Pt2AuCu2 (C2/m)

Pt2AuCu2 was derived from Pd2AuCu2 (C2/m) by replacing Pd by Pt.

How was it computed?
The geometry is from r2SCAN (our DFT code, 500 eV cutoff) under symmetry constraints. Values from PBEsol (our DFT code), the machine-learned potential PET-OMat-S and BEEF-vdW (VASP) follow a separate relaxation.

Computing times, on virtual CPUs of a shared Intel Xeon server
Method | k-points | One run
r2SCAN (our DFT code) | 11×11×8 | 2 min on 2 CPUs
PBEsol (our DFT code) | 11×11×8 | 2.1 min on 1 CPU
BEEF-vdW (VASP) | 11×11×8 | not given
r2SCAN (our DFT code, second run) | 11×11×8 | 2.2 min on 2 CPUs
PET-OMat-S | n/a | under 1 s on 1 CPU
One run is the wall time to compute the 5-atom cell from scratch, at fixed geometry with those k-points, plus any analysis of its bands, orbitals and charges, which differs between methods.

BEEF-vdW is a GGA with nonlocal correlation for dispersion forces, fitted with surface chemistry in mind. The density of states is a broadened average over interpolated bands, and can be 20% or more from the value at the Fermi level itself.

Where are the atoms?
The crystal is monoclinic (C2/m). Its primitive cell in JSON:
{"lattice_angstrom": [[4.206, -1.958, -0.0484], [4.206, 1.958, -0.0484], [-3.9123, 0.0, 4.4047]], "species": ["Cu", "Cu", "Pt", "Pt", "Au"], "fractional": [[0.4089, 0.4089, 0.2126], [0.5911, 0.5911, 0.7874], [0.1998, 0.1998, 0.6135], [0.8002, 0.8002, 0.3865], [0.0, 0.0, 0.0]]}

What does the calculation predict?
Formation energy (eV/atom): r2SCAN gives −0.070, PBEsol gives −0.045, PET-OMat-S gives −0.064, BEEF-vdW gives −0.057
Volume per atom (Å³): r2SCAN gives 14.36, PBEsol gives 14.09, PET-OMat-S gives 14.71, BEEF-vdW gives 15.15
Bulk modulus (GPa): PBEsol gives 212, PET-OMat-S gives 175
Density of states within 0.4 eV of E_F (states/eV per atom): r2SCAN gives 0.60, PBEsol gives 0.67, BEEF-vdW gives 0.65
Shear modulus (GPa): PBEsol gives 49, PET-OMat-S gives 43
Debye temperature from elasticity (K): PBEsol gives 238, PET-OMat-S gives 225

It has no band gap in r2SCAN.

What is known of its stability?
At 0 K, r2SCAN finds no imaginary vibration at the zone centre.